MgCrCl6 (R-3)

This crystal was built from MgCrF6 (R-3) by replacing F by Cl.

PBEsol: plane-wave DFT (VASP), gave the structure

Computing times, on virtual CPUs of a shared Intel Xeon server
Method | k-points | One run
PBEsol (VASP) | 7×7×7 | not given
r2SCAN (GPAW) | 7×7×7 | 8.4 min on 8 CPUs
OFR2 (VASP) | 7×7×7 | not given
One run is the wall time to compute the 8-atom cell from scratch, at fixed geometry with those k-points, plus any analysis of its bands, orbitals and charges, which differs between methods.

PBEsol often misses the gap of magnetic compounds like this one. The density of states is a broadened average over interpolated bands, and can be 20% or more from the value at the Fermi level itself. The spins were started parallel, and another order may lie lower.

Property | PBEsol
Formation energy (eV/atom) | −1.216
Spin moment per atom (μB) | 0.25
Volume per atom (Å³) | 20.65
Density of states at E_F (states/eV per atom) | 0.52

It has no band gap in PBEsol, and the states at the Fermi level are mainly Cr d and Cl p. The hybrid HSE06 in the program VASP has no result, as it failed a test of convergence. PBEsol+DMFT in the program w2dynamics has no result, as its self-consistent loop didn't settle.

The crystal is trigonal (R-3). Its primitive cell in JSON:
{"lattice_angstrom": [[2.9837, 1.7226, 5.3574], [-2.9837, 1.7226, 5.3574], [0.0, -3.4452, 5.3574]], "species": ["Cl", "Cl", "Cl", "Cl", "Cl", "Cl", "Mg", "Cr"], "fractional": [[0.1019, 0.4262, 0.7307], [0.8981, 0.5738, 0.2693], [0.4262, 0.7307, 0.1019], [0.5738, 0.2693, 0.8981], [0.7307, 0.1019, 0.4262], [0.2693, 0.8981, 0.5738], [0.0, 0.0, 0.0], [0.5, 0.5, 0.5]]}